Relaxed structures: RuB2

In RuB2, every B atom was replaced by C or P. Each began in the structure of RuB2, and the atoms and the lattice relaxed within its symmetry.

RuB2 (Pmmn), relaxed in vdW-DF (SIESTA):
{"group": "Pmmn", "origin": 2, "cell": {"a": 2.917, "b": 4.712, "c": 4.101}, "sites": [["B", "4e", 0.25, 0.0547, 0.6367], ["Ru", "2a", 0.25, 0.25, 0.1524]]}

RuC2 (Pmmn), relaxed in vdW-DF (SIESTA) (doubtful: it relaxed to a cell whose proportions differ from the given one's by over 8%):
{"group": "Pmmn", "origin": 2, "cell": {"a": 2.578, "b": 4.341, "c": 5.501}, "sites": [["C", "4e", 0.25, 0.081, 0.4739], ["Ru", "2a", 0.25, 0.25, 0.0891]]}

RuP2 (Immm), relaxed in PBEsol (our DFT code):
{"group": "Immm", "cell": {"a": 3.868, "b": 4.34, "c": 5.215}, "sites": [["P", "4j", 0, 0.5, 0.225], ["Ru", "2a", 0, 0, 0]]}

RuP2 (Immm), relaxed in PBE (VASP):
{"group": "Immm", "cell": {"a": 3.913, "b": 4.437, "c": 5.195}, "sites": [["P", "4j", 0, 0.5, 0.2224], ["Ru", "2a", 0, 0, 0]]}

RuP2 (Immm), relaxed in vdW-DF (SIESTA):
{"group": "Immm", "cell": {"a": 3.97, "b": 4.619, "c": 5.242}, "sites": [["P", "4j", 0, 0.5, 0.2195], ["Ru", "2a", 0, 0, 0]]}

RuC2 (Pmmn), held on the lattice of RuB2, relaxed in PBEsol (our DFT code):
{"group": "Pmmn", "origin": 2, "cell": {"a": 2.852, "b": 4.624, "c": 4.022}, "sites": [["C", "4e", 0.25, 0.0853, 0.5003], ["Ru", "2a", 0.25, 0.25, 0.9999]]}

RuC2 (started in Pmmn), held on the lattice of RuB2, relaxed in PBE (VASP):
{"group": "Cmmm", "cell": {"a": 2.876, "b": 4.655, "c": 4.052}, "sites": [["C", "4j", 0, 0.1645, 0.5], ["Ru", "2a", 0, 0, 0]]}

RuC2 (Pmmn), held on the lattice of RuB2, relaxed in vdW-DF (SIESTA):
{"group": "Pmmn", "origin": 2, "cell": {"a": 2.916, "b": 4.713, "c": 4.101}, "sites": [["C", "4e", 0.25, 0.0856, 0.5001], ["Ru", "2a", 0.25, 0.25, 0.9999]]}
